Relaxed structures: Pt2Ge2TeSe

In Pt2Ge2TeSe, every Pt atom was replaced by Ni or Pd. Each began in the structure of Pt2Ge2TeSe, and the atoms and the lattice relaxed within its symmetry.

Pt2Ge2TeSe (P21), relaxed in r2SCAN (VASP):
{"group": "P2_1", "cell": {"a": 6.183, "b": 6.188, "c": 6.186, "beta": 90.79}, "sites": [["Ge", "2a", 0.1241, 0.6221, 0.8748], ["Ge", "2a", 0.3855, 0.3836, 0.3629], ["Pt", "2a", 0.0103, 0.4872, 0.2349], ["Pt", "2a", 0.487, 0.5107, 0.7415], ["Se", "2a", 0.3807, 0.1186, 0.8691], ["Te", "2a", 0.122, 0.8779, 0.3726]]}

Ni2Ge2TeSe (P21), relaxed in PBEsol (Quantum ESPRESSO):
{"group": "P2_1", "cell": {"a": 5.889, "b": 5.896, "c": 5.889, "beta": 91.32}, "sites": [["Ge", "2a", 0.1313, 0.6294, 0.8836], ["Ge", "2a", 0.3775, 0.3772, 0.365], ["Ni", "2a", 0.0028, 0.9934, 0.765], ["Ni", "2a", 0.4887, 0.5022, 0.7537], ["Se", "2a", 0.3733, 0.1286, 0.8788], ["Te", "2a", 0.1327, 0.8692, 0.3821]]}

Pd2Ge2TeSe (P21), relaxed in PBEsol (Quantum ESPRESSO):
{"group": "P2_1", "cell": {"a": 6.158, "b": 6.164, "c": 6.159, "beta": 91.36}, "sites": [["Ge", "2a", 0.1394, 0.6154, 0.613], ["Ge", "2a", 0.3757, 0.8776, 0.1259], ["Pd", "2a", 0.2461, 0.9918, 0.4866], ["Pd", "2a", 0.2674, 0.5119, 0.994], ["Se", "2a", 0.3726, 0.3774, 0.3785], ["Te", "2a", 0.1227, 0.1258, 0.8732]]}

Ni2Ge2TeSe (P21), held on the lattice of Pt2Ge2TeSe, relaxed in r2SCAN (VASP):
{"group": "P2_1", "cell": {"a": 6.182, "b": 6.188, "c": 6.186, "beta": 90.8}, "sites": [["Ge", "2a", 0.1272, 0.6261, 0.8777], ["Ge", "2a", 0.3838, 0.383, 0.3614], ["Ni", "2a", 0.0007, 0.994, 0.7627], ["Ni", "2a", 0.4915, 0.5036, 0.7538], ["Se", "2a", 0.3757, 0.1229, 0.8757], ["Te", "2a", 0.1291, 0.8705, 0.3785]]}

Ni2Ge2TeSe (P21), held on the lattice of Pt2Ge2TeSe, relaxed in PBEsol (Quantum ESPRESSO):
{"group": "P2_1", "cell": {"a": 6.146, "b": 6.148, "c": 6.148, "beta": 91.24}, "sites": [["Ge", "2a", 0.1295, 0.1282, 0.3815], ["Ge", "2a", 0.3795, 0.88, 0.8622], ["Ni", "2a", 0.0042, 0.4945, 0.2643], ["Ni", "2a", 0.4903, 0.0017, 0.2569], ["Se", "2a", 0.375, 0.626, 0.3777], ["Te", "2a", 0.1319, 0.3697, 0.8805]]}
